Relaxed structures: Ta4IrC2

One point defect at a time was put into Ta4IrC2: Ta vacancy (4-fold site); Ta-on-Ir antisite. The perfect cell has 42 atoms. Its lattice was held, and the atoms relaxed.

Ta4IrC2 (Cmcm), relaxed in r2SCAN:
{"group": "Cmcm", "cell": {"a": 3.152, "b": 10.86, "c": 11.362}, "sites": [["C", "8f", 0, 0.3659, 0.0609], ["Ir", "4c", 0, 0.1052, 0.25], ["Ta", "4a", 0, 0, 0], ["Ta", "4c", 0, 0.414, 0.25], ["Ta", "8f", 0, 0.2656, 0.6062]]}

Ta4IrC2 (Cmcm), relaxed in PBEsol:
{"group": "Cmcm", "cell": {"a": 3.136, "b": 10.8, "c": 11.317}, "sites": [["C", "8f", 0, 0.3658, 0.0611], ["Ir", "4c", 0, 0.1048, 0.25], ["Ta", "4a", 0, 0, 0], ["Ta", "4c", 0, 0.4136, 0.25], ["Ta", "8f", 0, 0.2657, 0.606]]}

A neutral Ta vacancy (4-fold site) in Ta4IrC2 (Cmcm), 42-atom cell, relaxed in r2SCAN:
{"group": "C2/m", "cell": {"a": 10.86, "b": 9.456, "c": 11.362, "beta": 90.0}, "sites": [["C", "4i", 0.1349, 0.5, 0.5614], ["C", "4i", 0.1389, 0.5, 0.9398], ["C", "8j", 0.1328, 0.1667, 0.5611], ["C", "8j", 0.1399, 0.1739, 0.937], ["Ir", "4i", 0.105, 0, 0.2557], ["Ir", "8j", 0.1029, 0.337, 0.2506], ["Ta", "2c", 0, 0, 0.5], ["Ta", "4g", 0, 0.3323, 0], ["Ta", "4h", 0, 0.3339, 0.5], ["Ta", "4i", 0.089, 0.5, 0.7526], ["Ta", "4i", 0.237, 0.5, 0.3948], ["Ta", "4i", 0.2376, 0.5, 0.107], ["Ta", "8j", 0.0853, 0.167, 0.7544], ["Ta", "8j", 0.2238, 0.1628, 0.1055], ["Ta", "8j", 0.2353, 0.1693, 0.3934]]}

A neutral Ta vacancy (4-fold site) in Ta4IrC2 (Cmcm), 42-atom cell, relaxed in PBEsol:
{"group": "C2/m", "cell": {"a": 10.8, "b": 9.409, "c": 11.317, "beta": 90.0}, "sites": [["C", "4i", 0.1349, 0.5, 0.5617], ["C", "4i", 0.1388, 0.5, 0.9396], ["C", "8j", 0.133, 0.1668, 0.5613], ["C", "8j", 0.1391, 0.1729, 0.937], ["Ir", "4i", 0.1044, 0, 0.2551], ["Ir", "8j", 0.1029, 0.3366, 0.2508], ["Ta", "2c", 0, 0, 0.5], ["Ta", "4g", 0, 0.3328, 0], ["Ta", "4h", 0, 0.3341, 0.5], ["Ta", "4i", 0.0892, 0.5, 0.7526], ["Ta", "4i", 0.2366, 0.5, 0.395], ["Ta", "4i", 0.2369, 0.5, 0.1069], ["Ta", "8j", 0.0859, 0.1672, 0.7538], ["Ta", "8j", 0.2244, 0.1631, 0.1052], ["Ta", "8j", 0.2348, 0.169, 0.3938]]}

A neutral Ta-on-Ir antisite in Ta4IrC2 (Cmcm), 42-atom cell, relaxed in r2SCAN:
{"group": "Amm2", "cell": {"a": 11.362, "b": 9.456, "c": 10.86}, "sites": [["C", "4c", 0.1884, 0, 0.6998], ["C", "4c", 0.3092, 0, 0.9668], ["C", "8f", 0.1883, 0.1665, 0.1992], ["C", "8f", 0.3087, 0.1668, 0.4678], ["Ir", "2a", 0, 0, 0.437], ["Ir", "4d", 0, 0.1693, 0.9389], ["Ir", "4e", 0.5, 0.164, 0.7283], ["Ta", "2a", 0, 0, 0.7494], ["Ta", "2b", 0.5, 0, 0.2326], ["Ta", "2b", 0.5, 0, 0.9215], ["Ta", "4c", 0.1423, 0, 0.066], ["Ta", "4c", 0.2565, 0, 0.3304], ["Ta", "4c", 0.355, 0, 0.5977], ["Ta", "4d", 0, 0.166, 0.2472], ["Ta", "4e", 0.5, 0.1723, 0.4211], ["Ta", "8f", 0.1426, 0.1657, 0.5686], ["Ta", "8f", 0.2501, 0.1649, 0.8328], ["Ta", "8f", 0.3545, 0.1675, 0.0983]]}

A neutral Ta-on-Ir antisite in Ta4IrC2 (Cmcm), 42-atom cell, relaxed in PBEsol:
{"group": "Amm2", "cell": {"a": 11.317, "b": 9.409, "c": 10.8}, "sites": [["C", "4c", 0.1883, 0, 0.6995], ["C", "4c", 0.3097, 0, 0.9671], ["C", "8f", 0.1883, 0.1665, 0.1993], ["C", "8f", 0.3092, 0.167, 0.4676], ["Ir", "2a", 0, 0, 0.4367], ["Ir", "4d", 0, 0.1685, 0.9384], ["Ir", "4e", 0.5, 0.1638, 0.7284], ["Ta", "2a", 0, 0, 0.7485], ["Ta", "2b", 0.5, 0, 0.2333], ["Ta", "2b", 0.5, 0, 0.9217], ["Ta", "4c", 0.1428, 0, 0.0662], ["Ta", "4c", 0.2548, 0, 0.3309], ["Ta", "4c", 0.3547, 0, 0.5975], ["Ta", "4d", 0, 0.1662, 0.2467], ["Ta", "4e", 0.5, 0.1728, 0.4215], ["Ta", "8f", 0.1428, 0.166, 0.5683], ["Ta", "8f", 0.2499, 0.1651, 0.8329], ["Ta", "8f", 0.3544, 0.1676, 0.0987]]}
